Relaxed structures: HfSnO4

In strained HfSnO4, one Sn atom in 4 was replaced by Al, W or Bi. All runs used one cell of 24 atoms, in which the atoms and the lattice normal to the strained plane relaxed.

HfSnO4 (Cmmm), under +1.6% of biaxial strain in the (100) plane ({110} on the underlying tetragonal axes), relaxed in PBE (GPAW):
{"group": "Cmmm", "cell": {"a": 6.809, "b": 7.008, "c": 3.274}, "sites": [["Hf", "2c", 0, 0.5, 0.5], ["O", "4g", 0.1939, 0.5, 0], ["O", "4j", 0, 0.1938, 0.5], ["Sn", "2a", 0, 0, 0]]}

Al substituting for Sn in HfSnO4 (Cmmm), under +1.6% of biaxial strain in the (100) plane ({110} on the underlying tetragonal axes), 1 in 4, spin-polarized, relaxed in PBE (GPAW):
{"group": "Immm", "cell": {"a": 6.728, "b": 7.008, "c": 13.097}, "sites": [["Al", "2a", 0, 0, 0], ["Hf", "4j", 0, 0.5, 0.1249], ["Hf", "4j", 0, 0.5, 0.3784], ["O", "4e", 0.2043, 0.5, 0.5], ["O", "4f", 0.1949, 0.5, 0], ["O", "8l", 0, 0.1902, 0.1176], ["O", "8l", 0, 0.1938, 0.3739], ["O", "8m", 0.1935, 0.5, 0.2503], ["Sn", "2c", 0, 0, 0.5], ["Sn", "4i", 0, 0, 0.2442]]}

W substituting for Sn in HfSnO4 (Cmmm), under +1.6% of biaxial strain in the (100) plane ({110} on the underlying tetragonal axes), 1 in 4, relaxed in PBE (GPAW):
{"group": "Immm", "cell": {"a": 6.847, "b": 7.008, "c": 13.097}, "sites": [["Hf", "4j", 0, 0.5, 0.123], ["Hf", "4j", 0, 0.5, 0.3729], ["O", "4e", 0.2078, 0.5, 0.5], ["O", "4f", 0.1951, 0.5, 0], ["O", "8l", 0, 0.1872, 0.1155], ["O", "8l", 0, 0.1976, 0.3786], ["O", "8m", 0.1881, 0.5, 0.2487], ["Sn", "2c", 0, 0, 0.5], ["Sn", "4i", 0, 0, 0.252], ["W", "2a", 0, 0, 0]]}

Bi substituting for Sn in HfSnO4 (Cmmm), under +1.6% of biaxial strain in the (100) plane ({110} on the underlying tetragonal axes), 1 in 4, relaxed in PBE (GPAW):
{"group": "Immm", "cell": {"a": 6.915, "b": 7.008, "c": 13.097}, "sites": [["Bi", "2a", 0, 0, 0], ["Hf", "4j", 0, 0.5, 0.126], ["Hf", "4j", 0, 0.5, 0.3726], ["O", "4e", 0.1829, 0.5, 0.5], ["O", "4f", 0.1923, 0.5, 0], ["O", "8l", 0, 0.1938, 0.377], ["O", "8l", 0, 0.1996, 0.1354], ["O", "8m", 0.1947, 0.5, 0.2502], ["Sn", "2c", 0, 0, 0.5], ["Sn", "4i", 0, 0, 0.2544]]}
